Relaxed structures: Ca2Pd9Bi

One point defect at a time was put into Ca2Pd9Bi: Ca vacancy; Pd vacancy (site 2 of 4); Pd vacancy (site 3 of 4). The perfect cell has 24 atoms. Its lattice was held, and the atoms relaxed.

Ca2Pd9Bi (P4/mmm), relaxed in r2SCAN:
{"group": "P4/mmm", "cell": {"a": 4.094, "c": 12.259}, "sites": [["Bi", "1a", 0, 0, 0], ["Ca", "2g", 0, 0, 0.3349], ["Pd", "1c", 0.5, 0.5, 0], ["Pd", "2e", 0, 0.5, 0.5], ["Pd", "2h", 0.5, 0.5, 0.3303], ["Pd", "4i", 0, 0.5, 0.1629]]}

Ca2Pd9Bi (P4/mmm), relaxed in PBEsol:
{"group": "P4/mmm", "cell": {"a": 4.055, "c": 12.148}, "sites": [["Bi", "1a", 0, 0, 0], ["Ca", "2g", 0, 0, 0.3349], ["Pd", "1c", 0.5, 0.5, 0], ["Pd", "2e", 0, 0.5, 0.5], ["Pd", "2h", 0.5, 0.5, 0.3305], ["Pd", "4i", 0, 0.5, 0.1637]]}

A neutral Ca vacancy in Ca2Pd9Bi (P4/mmm), 24-atom cell, relaxed in r2SCAN:
{"group": "I4mm", "cell": {"a": 5.79, "c": 24.518}, "sites": [["Bi", "2a", 0, 0, 0.5089], ["Bi", "2a", 0, 0, 0.9995], ["Ca", "2a", 0, 0, 0.3318], ["Ca", "2a", 0, 0, 0.6676], ["Ca", "2a", 0, 0, 0.8282], ["Pd", "4b", 0, 0.5, 0.0016], ["Pd", "4b", 0, 0.5, 0.1657], ["Pd", "4b", 0, 0.5, 0.3324], ["Pd", "8c", 0.239, 0.239, 0.2445], ["Pd", "8c", 0.2415, 0.2415, 0.0861], ["Pd", "8c", 0.2483, 0.2483, 0.4187]]}

A neutral Ca vacancy in Ca2Pd9Bi (P4/mmm), 24-atom cell, relaxed in PBEsol:
{"group": "I4mm", "cell": {"a": 5.735, "c": 24.296}, "sites": [["Bi", "2a", 0, 0, 0.5077], ["Bi", "2a", 0, 0, 0.9998], ["Ca", "2a", 0, 0, 0.3319], ["Ca", "2a", 0, 0, 0.6676], ["Ca", "2a", 0, 0, 0.8281], ["Pd", "4b", 0, 0.5, 0.0019], ["Pd", "4b", 0, 0.5, 0.1658], ["Pd", "4b", 0, 0.5, 0.3322], ["Pd", "8c", 0.2388, 0.2388, 0.2444], ["Pd", "8c", 0.2416, 0.2416, 0.0866], ["Pd", "8c", 0.2486, 0.2486, 0.4183]]}

A neutral Pd vacancy (site 2 of 4) in Ca2Pd9Bi (P4/mmm), 24-atom cell, relaxed in r2SCAN:
{"group": "Fmmm", "cell": {"a": 8.189, "b": 8.189, "c": 24.518}, "sites": [["Bi", "8d", 0.25, 0, 0.25], ["Ca", "16n", 0.2327, 0, 0.0795], ["Pd", "4b", 0, 0, 0.5], ["Pd", "8c", 0, 0.25, 0.25], ["Pd", "8e", 0.25, 0.25, 0], ["Pd", "8i", 0, 0, 0.1681], ["Pd", "8i", 0, 0, 0.3316], ["Pd", "16j", 0.25, 0.25, 0.1675], ["Pd", "16m", 0, 0.2352, 0.4152]]}

A neutral Pd vacancy (site 2 of 4) in Ca2Pd9Bi (P4/mmm), 24-atom cell, relaxed in PBEsol:
{"group": "Fmmm", "cell": {"a": 8.111, "b": 8.111, "c": 24.296}, "sites": [["Bi", "8d", 0.25, 0, 0.25], ["Ca", "16n", 0.2312, 0, 0.0792], ["Pd", "4b", 0, 0, 0.5], ["Pd", "8c", 0, 0.25, 0.25], ["Pd", "8e", 0.25, 0.25, 0], ["Pd", "8i", 0, 0, 0.1679], ["Pd", "8i", 0, 0, 0.3319], ["Pd", "16j", 0.25, 0.25, 0.167], ["Pd", "16m", 0, 0.2338, 0.4152]]}

A neutral Pd vacancy (site 3 of 4) in Ca2Pd9Bi (P4/mmm), 24-atom cell, relaxed in r2SCAN:
{"group": "I4mm", "cell": {"a": 5.79, "c": 24.518}, "sites": [["Bi", "4b", 0, 0.5, 0.4994], ["Ca", "4b", 0, 0.5, 0.1676], ["Ca", "4b", 0, 0.5, 0.333], ["Pd", "2a", 0, 0, 0.0017], ["Pd", "2a", 0, 0, 0.3345], ["Pd", "2a", 0, 0, 0.4975], ["Pd", "2a", 0, 0, 0.666], ["Pd", "2a", 0, 0, 0.8348], ["Pd", "8c", 0.2475, 0.2475, 0.5808], ["Pd", "8c", 0.2482, 0.2482, 0.9184], ["Pd", "8c", 0.2496, 0.2496, 0.2508]]}

A neutral Pd vacancy (site 3 of 4) in Ca2Pd9Bi (P4/mmm), 24-atom cell, relaxed in PBEsol:
{"group": "I4mm", "cell": {"a": 5.735, "c": 24.296}, "sites": [["Bi", "4b", 0, 0.5, 0.4994], ["Ca", "4b", 0, 0.5, 0.1676], ["Ca", "4b", 0, 0.5, 0.3331], ["Pd", "2a", 0, 0, 0.0015], ["Pd", "2a", 0, 0, 0.3346], ["Pd", "2a", 0, 0, 0.4974], ["Pd", "2a", 0, 0, 0.6661], ["Pd", "2a", 0, 0, 0.8346], ["Pd", "8c", 0.2475, 0.2475, 0.581], ["Pd", "8c", 0.2482, 0.2482, 0.9181], ["Pd", "8c", 0.2496, 0.2496, 0.251]]}
